Relaxed structures: ZnWO4

In ZnWO4, one Zn atom in 4 was replaced by Ge, Sb or Au. All runs used one cell of 24 atoms, in which the atoms and the lattice relaxed.

Ge substituting for Zn in ZnWO4 (P2/c), 1 in 4, relaxed in r2SCAN:
24
Lattice="-4.6709 0 -4.9492 4.7948 0 -4.9658 4.7328 -5.7793 -0.0083" pbc="T T T"
W 2.475 -3.927 -8.68
Zn 0.088 -1.059 -8.728
O 3.681 -5.093 -8.042
O 3.515 -2.319 -7.735
O 1.473 -3.524 -7.096
O 1.269 -0.784 -7.05
Ge 4.81 -4.697 -6.205
W 2.436 -1.837 -6.212
O 3.639 -0.718 -5.487
O -1.318 -3.524 -5.297
O -1.114 -0.784 -5.344
O 3.461 -3.455 -5.244
O 6.106 -2.319 -4.675
O 1.409 -2.247 -4.662
O 1.225 -5.01 -4.488
O 5.939 -5.093 -4.368
W 2.413 -3.913 -3.722
Zn 0.067 -1.059 -3.665
O 3.601 -5.01 -2.957
O 3.416 -2.247 -2.783
O 1.364 -3.455 -2.201
O 1.187 -0.718 -1.957
Zn 4.748 -4.718 -1.248
W 2.39 -1.837 -1.233

Ge substituting for Zn in ZnWO4 (P2/c), 1 in 4, relaxed in PBEsol:
24
Lattice="-4.6571 0 -4.9402 4.7951 0 -4.9704 4.7261 -5.7463 -0.0151" pbc="T T T"
W 2.484 -3.892 -8.679
Zn 0.109 -1.043 -8.729
O 3.695 -5.065 -8.039
O 3.513 -2.3 -7.74
O 1.477 -3.5 -7.092
O 1.258 -0.763 -7.029
Ge 4.812 -4.724 -6.209
W 2.439 -1.836 -6.203
O 3.648 -0.71 -5.489
O -1.086 -0.763 -5.36
O -1.304 -3.5 -5.296
O 3.452 -3.436 -5.254
O 6.112 -2.3 -4.678
O 1.408 -2.233 -4.65
O 1.218 -4.991 -4.486
O 5.93 -5.065 -4.379
W 2.415 -3.888 -3.724
Zn 0.063 -1.043 -3.659
O 3.611 -4.991 -2.962
O 3.421 -2.233 -2.799
O 1.378 -3.436 -2.194
O 1.182 -0.71 -1.96
Zn 4.743 -4.699 -1.254
W 2.391 -1.836 -1.245

Sb substituting for Zn in ZnWO4 (P2/c), 1 in 4, spin-polarized, relaxed in r2SCAN:
24
Lattice="-4.6613 0 -4.971 4.9216 0 -5.1159 4.7914 -5.7038 -0.0724" pbc="T T T"
W 2.624 -3.813 -8.862
Zn 0.234 -1.083 -8.93
O 3.85 -5.047 -8.262
O 3.616 -2.277 -7.896
O 1.603 -3.478 -7.245
O 1.313 -0.717 -7.149
Sb 4.954 -4.805 -6.377
W 2.539 -1.84 -6.297
O 3.774 -0.711 -5.658
O -0.987 -0.717 -5.46
O -1.278 -3.478 -5.364
O 3.521 -3.372 -5.321
O 6.293 -2.277 -4.857
O 1.462 -2.185 -4.757
O 1.3 -4.951 -4.59
O 6.058 -5.047 -4.491
W 2.493 -3.86 -3.819
Zn 0.092 -1.083 -3.679
O 3.687 -4.951 -3.047
O 3.525 -2.185 -2.881
O 1.465 -3.372 -2.316
O 1.213 -0.711 -1.98
Zn 4.824 -4.644 -1.333
W 2.448 -1.84 -1.34

Sb substituting for Zn in ZnWO4 (P2/c), 1 in 4, spin-polarized, relaxed in PBEsol:
24
Lattice="-4.6536 0 -4.9674 4.9019 0 -5.1013 4.7778 -5.7051 -0.0669" pbc="T T T"
Zn 0.22 -1.069 -8.917
W 2.606 -3.811 -8.844
O 3.836 -5.047 -8.249
O 3.604 -2.284 -7.881
O 1.594 -3.483 -7.221
O 1.307 -0.731 -7.146
Sb 4.933 -4.783 -6.36
W 2.522 -1.846 -6.291
O 3.76 -0.711 -5.646
O -1.283 -3.483 -5.365
O -0.996 -0.731 -5.44
O 3.519 -3.374 -5.321
O 6.262 -2.284 -4.839
O 1.46 -2.186 -4.738
O 1.285 -4.949 -4.579
O 6.03 -5.047 -4.471
W 2.482 -3.848 -3.809
Zn 0.09 -1.069 -3.669
O 3.679 -4.949 -3.039
O 3.504 -2.186 -2.88
O 1.445 -3.374 -2.298
O 1.204 -0.711 -1.973
Zn 4.809 -4.661 -1.326
W 2.442 -1.846 -1.328

Au substituting for Zn in ZnWO4 (P2/c), 1 in 4, spin-polarized, relaxed in r2SCAN:
24
Lattice="-4.6175 0 -4.8522 4.868 0 -4.9868 4.7427 -5.9062 -0.0673" pbc="T T T"
Zn 0.206 -1.166 -8.679
W 2.59 -3.981 -8.643
O 3.782 -5.154 -7.955
O 3.607 -2.379 -7.707
O 1.562 -3.589 -7.09
O 1.382 -0.863 -7.072
Au 4.899 -4.952 -6.217
W 2.539 -1.892 -6.176
O 3.716 -0.736 -5.46
O -1.249 -3.589 -5.209
O 3.5 -3.461 -5.205
O -1.069 -0.863 -5.227
O 6.191 -2.379 -4.726
O 1.455 -2.272 -4.665
O 6.016 -5.154 -4.479
O 1.289 -5.08 -4.504
W 2.465 -3.982 -3.723
Zn 0.107 -1.166 -3.62
O 3.642 -5.08 -2.943
O 3.475 -2.272 -2.782
O 1.431 -3.461 -2.242
O 1.214 -0.736 -1.986
Zn 4.774 -4.778 -1.297
W 2.391 -1.892 -1.27

Au substituting for Zn in ZnWO4 (P2/c), 1 in 4, spin-polarized, relaxed in PBEsol (doubtful):
24
Lattice="-4.5874 0 -4.8365 4.8541 0 -4.9877 4.7207 -5.8875 -0.0756" pbc="T T T"
Zn 0.221 -1.143 -8.665
W 2.594 -3.95 -8.634
O 3.772 -5.15 -7.929
O 3.608 -2.372 -7.708
O 1.557 -3.571 -7.078
O 1.382 -0.85 -7.06
Au 4.887 -4.94 -6.216
W 2.538 -1.899 -6.169
O 3.718 -0.731 -5.459
O -1.224 -3.571 -5.202
O 3.503 -3.458 -5.215
O -1.049 -0.85 -5.221
O 6.166 -2.372 -4.723
O 1.457 -2.271 -4.649
O 6.003 -5.15 -4.502
O 1.282 -5.067 -4.498
W 2.46 -3.958 -3.722
Zn 0.112 -1.143 -3.615
O 3.639 -5.067 -2.945
O 3.464 -2.271 -2.795
O 1.418 -3.458 -2.229
O 1.203 -0.731 -1.984
Zn 4.754 -4.778 -1.304
W 2.383 -1.899 -1.275
